Relaxed structures: PbSn2HgTe4

In PbSn2HgTe4, a fraction x of the Sn atoms was replaced by Mg. Every composition used one cell of 8 atoms with 2 of these sites, and the atoms and the lattice relaxed.

PbSn2HgTe4 (P2/m), relaxed in vdW-DF3-opt1 (Quantum ESPRESSO):
{"group": "P2/m", "cell": {"a": 7.699, "b": 4.435, "c": 7.729, "beta": 110.08}, "sites": [["Hg", "1e", 0.5, 0.5, 0], ["Pb", "1a", 0, 0, 0], ["Sn", "1f", 0, 0.5, 0.5], ["Sn", "1g", 0.5, 0, 0.5], ["Te", "2m", 0.2558, 0, 0.751], ["Te", "2n", 0.2544, 0.5, 0.2561]]}

PbSn2HgTe4 (P2/m), relaxed in LDA (VASP):
{"group": "P2/m", "cell": {"a": 7.6, "b": 4.385, "c": 7.632, "beta": 110.1}, "sites": [["Hg", "1e", 0.5, 0.5, 0], ["Pb", "1a", 0, 0, 0], ["Sn", "1f", 0, 0.5, 0.5], ["Sn", "1g", 0.5, 0, 0.5], ["Te", "2m", 0.2578, 0, 0.7526], ["Te", "2n", 0.2559, 0.5, 0.2554]]}

PbSn2HgTe4 (P2/m), relaxed in r2SCAN+SOC (our DFT code):
{"group": "P2/m", "cell": {"a": 7.771, "b": 4.468, "c": 7.798, "beta": 110.22}, "sites": [["Hg", "1e", 0.5, 0.5, 0], ["Pb", "1a", 0, 0, 0], ["Sn", "1f", 0, 0.5, 0.5], ["Sn", "1g", 0.5, 0, 0.5], ["Te", "2m", 0.2567, 0, 0.7507], ["Te", "2n", 0.2545, 0.5, 0.2584]]}

PbMgSnHgTe4 (P2/m), unstable to distortion according to a learned potential, relaxed in PBEsol (our DFT code):
{"group": "P2/m", "cell": {"a": 7.556, "b": 4.371, "c": 7.563, "beta": 109.32}, "sites": [["Hg", "1e", 0.5, 0.5, 0], ["Mg", "1f", 0, 0.5, 0.5], ["Pb", "1a", 0, 0, 0], ["Sn", "1g", 0.5, 0, 0.5], ["Te", "2m", 0.2452, 0, 0.7384], ["Te", "2n", 0.2499, 0.5, 0.2635]]}

PbMgSnHgTe4 (P2/m), unstable to distortion according to a learned potential, relaxed in vdW-DF3-opt1 (Quantum ESPRESSO):
{"group": "P2/m", "cell": {"a": 7.579, "b": 4.382, "c": 7.598, "beta": 109.3}, "sites": [["Hg", "1e", 0.5, 0.5, 0], ["Mg", "1f", 0, 0.5, 0.5], ["Pb", "1a", 0, 0, 0], ["Sn", "1g", 0.5, 0, 0.5], ["Te", "2m", 0.2426, 0, 0.7365], ["Te", "2n", 0.248, 0.5, 0.2641]]}

PbMgSnHgTe4 (P2/m), unstable to distortion according to a learned potential, relaxed in LDA (VASP):
{"group": "P2/m", "cell": {"a": 7.495, "b": 4.338, "c": 7.496, "beta": 109.27}, "sites": [["Hg", "1e", 0.5, 0.5, 0], ["Mg", "1f", 0, 0.5, 0.5], ["Pb", "1a", 0, 0, 0], ["Sn", "1g", 0.5, 0, 0.5], ["Te", "2m", 0.2449, 0, 0.7384], ["Te", "2n", 0.2502, 0.5, 0.2625]]}

PbMgSnHgTe4 (P2/m), unstable to distortion according to a learned potential, relaxed in r2SCAN+SOC (our DFT code):
{"group": "P2/m", "cell": {"a": 7.638, "b": 4.413, "c": 7.677, "beta": 109.4}, "sites": [["Hg", "1e", 0.5, 0.5, 0], ["Mg", "1f", 0, 0.5, 0.5], ["Pb", "1a", 0, 0, 0], ["Sn", "1g", 0.5, 0, 0.5], ["Te", "2m", 0.2453, 0, 0.7379], ["Te", "2n", 0.2472, 0.5, 0.2673]]}

PbMgSnHgTe4 (P2/m), unstable to distortion according to a learned potential, relaxed in HSE06 (our DFT code):
{"group": "P2/m", "cell": {"a": 7.632, "b": 4.404, "c": 7.656, "beta": 109.63}, "sites": [["Hg", "1e", 0.5, 0.5, 0], ["Mg", "1f", 0, 0.5, 0.5], ["Pb", "1a", 0, 0, 0], ["Sn", "1g", 0.5, 0, 0.5], ["Te", "2m", 0.2491, 0, 0.7425], ["Te", "2n", 0.2448, 0.5, 0.2684]]}

PbMg2HgTe4 (P2/m), unstable to distortion according to a learned potential, relaxed in PBEsol (our DFT code):
{"group": "P2/m", "cell": {"a": 7.428, "b": 4.286, "c": 7.543, "beta": 109.75}, "sites": [["Hg", "1e", 0.5, 0.5, 0], ["Mg", "1f", 0, 0.5, 0.5], ["Mg", "1g", 0.5, 0, 0.5], ["Pb", "1a", 0, 0, 0], ["Te", "2m", 0.262, 0, 0.743], ["Te", "2n", 0.2553, 0.5, 0.2813]]}

PbMg2HgTe4 (P2/m), unstable to distortion according to a learned potential, relaxed in HSE06 (our DFT code):
{"group": "P2/m", "cell": {"a": 7.506, "b": 4.332, "c": 7.666, "beta": 110.26}, "sites": [["Hg", "1e", 0.5, 0.5, 0], ["Mg", "1f", 0, 0.5, 0.5], ["Mg", "1g", 0.5, 0, 0.5], ["Pb", "1a", 0, 0, 0], ["Te", "2m", 0.2723, 0, 0.7525], ["Te", "2n", 0.2471, 0.5, 0.2918]]}
